Relaxed structures: ScPtNiGa

In ScPtNiGa, every Pt atom was replaced by Pd, Ag, Ir or Au. Each began in the structure of ScPtNiGa, and the atoms and the lattice relaxed within its symmetry.

ScPtNiGa (P63mc), relaxed in PBEsol (VASP):
{"group": "P6_3mc", "cell": {"a": 4.164, "c": 8.232}, "sites": [["Ga", "2a", 0, 0, 0.2598], ["Ni", "2b", "1/3", "2/3", 0.3323], ["Pt", "2b", "1/3", "2/3", 0.6589], ["Sc", "2b", "1/3", "2/3", 0.9991]]}

ScPdNiGa (P63mc), relaxed in PBEsol (VASP):
{"group": "P6_3mc", "cell": {"a": 4.147, "c": 8.241}, "sites": [["Ga", "2a", 0, 0, 0.2658], ["Ni", "2b", "1/3", "2/3", 0.3281], ["Pd", "2b", "1/3", "2/3", 0.6593], ["Sc", "2b", "1/3", "2/3", 0.997]]}

ScAgNiGa (P63mc), relaxed in PBEsol (VASP):
{"group": "P6_3mc", "cell": {"a": 4.203, "c": 8.351}, "sites": [["Ag", "2b", "1/3", "2/3", 0.6527], ["Ga", "2a", 0, 0, 0.285], ["Ni", "2b", "1/3", "2/3", 0.3249], ["Sc", "2b", "1/3", "2/3", 0.9876]]}

ScIrNiGa (P63mc), relaxed in PBEsol (VASP):
{"group": "P6_3mc", "cell": {"a": 4.149, "c": 8.169}, "sites": [["Ga", "2a", 0, 0, 0.2525], ["Ir", "2b", "1/3", "2/3", 0.6603], ["Ni", "2b", "1/3", "2/3", 0.3372], ["Sc", "2b", "1/3", "2/3", 0.0003]]}

ScAuNiGa (P63mc), relaxed in PBEsol (VASP):
{"group": "P6_3mc", "cell": {"a": 4.202, "c": 8.336}, "sites": [["Au", "2b", "1/3", "2/3", 0.6532], ["Ga", "2a", 0, 0, 0.2784], ["Ni", "2b", "1/3", "2/3", 0.3271], ["Sc", "2b", "1/3", "2/3", 0.9915]]}
